Hexagonal AlCd2InO5 from first principles

AlCd2InO5 was modelled from ScZn2GaO5 (P63/mmc; itself made from Zn2InGaO5 by substitution) by replacing Zn by Cd, then replacing Ga by In, then replacing Sc by Al.

We optimised the atoms and lattice with plane-wave r2SCAN in VASP, keeping the symmetry. We then ran the hybrid PBE0 (VASP) on the result. For comparison we relaxed it with PBEsol (VASP).

Computing times, on virtual CPUs of a shared Intel Xeon server
Method | k-points | One run
r2SCAN (VASP) | 7×7×1 | not given
r2SCAN (GPAW) | 7×7×1 | 4.4 min on 8 CPUs
PBEsol (VASP) | 7×7×1 | not given
mBJ (VASP) | 7×7×1 | not given
PBE0 (VASP) | 4×4×1 | not given
One run is the wall time to compute the 18-atom cell from scratch, at fixed geometry with those k-points, plus any analysis of its bands, orbitals and charges, which differs between methods.

A machine-learned potential finds that this structure, once disturbed, distorts and gains at least 233 meV per atom.

Property | Method and value
Band gap (eV) | r2SCAN gives 0.73, PBE0 gives 2.39, PBEsol gives 0.24
Formation energy (eV/atom) | r2SCAN gives −1.650, PBEsol gives −1.498
Volume per atom (Å³) | r2SCAN gives 13.71, PBEsol gives 13.65
Harmonic-mean electron mass (m_e) | r2SCAN gives 0.176
Harmonic-mean hole mass (m_e) | r2SCAN gives 2.04

In r2SCAN the gap is direct; the valence edge is mainly O p; the conduction edge is mainly O s and Cd s. mBJ in the program VASP disagrees on the harmonic-mean electron mass, giving 0.305 m_e.

At 0 K, PBEsol finds it unstable against strain.

The crystal is hexagonal (P63/mmc). Its primitive cell in POSCAR format:
AlCd2InO5
1.0
0 1.7044 -2.9522
0 1.7044 2.9522
24.514 0 0
O Al Cd In
10 2 4 2
Direct
0.3333 0.6667 0.5339
0 0 0.6608
0.3333 0.6667 0.75
0 0 0.8392
0.3333 0.6667 0.9661
0.6667 0.3333 0.0339
0 0 0.1608
0.6667 0.3333 0.25
0 0 0.3392
0.6667 0.3333 0.4661
0 0 0.5
0 0 0
0.3333 0.6667 0.6243
0.3333 0.6667 0.8757
0.6667 0.3333 0.1243
0.6667 0.3333 0.3757
0 0 0.75
0 0 0.25